Relaxed structures: Ti2MnCo

In Ti2MnCo, every Co atom was replaced by Fe, Rh or Ir. Each began in the structure of Ti2MnCo, and the atoms and the lattice relaxed within its symmetry.

Ti2MnIr (P4/mmm), held on the lattice of Ti2MnCo, relaxed in PBEsol (Quantum ESPRESSO):
{"group": "P4/mmm", "cell": {"a": 2.934, "c": 5.841}, "sites": [["Ir", "1d", 0.5, 0.5, 0.5], ["Mn", "1c", 0.5, 0.5, 0], ["Ti", "2g", 0, 0, 0.2331]]}
